Cs2SeSO5 (P1)

Cs2SeSO5 was derived from Cs2Se2O5 (P1) by replacing 50% of the Se by S in an ordered pattern.

Method
The geometry is from PBEsol (our DFT code, 420 eV cutoff). Single-point runs followed with the hybrid HSE06 (VASP). Values from the machine-learned potential SevenNet-l3i5 follow a separate relaxation.

Computing times, on virtual CPUs of a shared AMD EPYC server
Method | k-points | One run
PBEsol (our DFT code) | 5×6×4 | 97 s on 1 CPU
r2SCAN (our DFT code) | 5×6×4 | 68 s on 1 CPU
TM (VASP) | 5×6×4 | not given
Hartree-Fock (VASP) | 3×3×2 | not given
HSE06 (VASP) | 3×3×2 | not given
SevenNet-l3i5 | n/a | under 1 s on 1 CPU
One run is the wall time to compute the 9-atom cell from scratch, at fixed geometry with those k-points, plus any analysis of its bands, orbitals and charges, which differs between methods.

An atom moved by 0.9 Å as the cell relaxed, so its bonds may not be those that it was built with. The cell's proportions changed by 27% as it relaxed. The formation energy's elemental references include the S8 molecule.

Structure
The crystal is triclinic, P1 (No. 1), with a = 5.285 Å, b = 5.706 Å, c = 7.713 Å, α = 68.4°, β = 81.4°, γ = 87.1°. Its sites are O (0.328, 0.460, 0.943), (0.562, 0.727, 0.093), (0.006, 0.279, 0.562), (0.987, 0.997, 0.387), (0.373, 0.265, 0.327); S (0.039, 0.260, 0.372); Se (0.544, 0.440, 0.086); Cs (0.071, 0.981, 0.968), (0.491, 0.669, 0.511).

Properties
Property | PBEsol | HSE06 | SevenNet-l3i5
Band gap (eV) | 3.64 | 5.07 | n/a
Formation energy (eV/atom) | −1.470 | n/a | −1.413
Volume per atom (Å³) | 23.75 | n/a | 25.18
Mean static permittivity | 6.4 | n/a | n/a
Bulk modulus (GPa) | 14 | n/a | 14

In PBEsol the gap is nearly direct; the valence edge is mainly O p; the conduction edge is mainly Se p and O p. Hartree-Fock typically makes a semiconductor's gap 5.9 eV too wide. Hartree-Fock in the program VASP disagrees on the band gap, giving 12.45 eV. Local-orbital LDA in the program SIESTA disagrees on the volume per atom, giving 21.11 Å³.

Stability
At 0 K, PBEsol finds no imaginary vibration at the zone centre.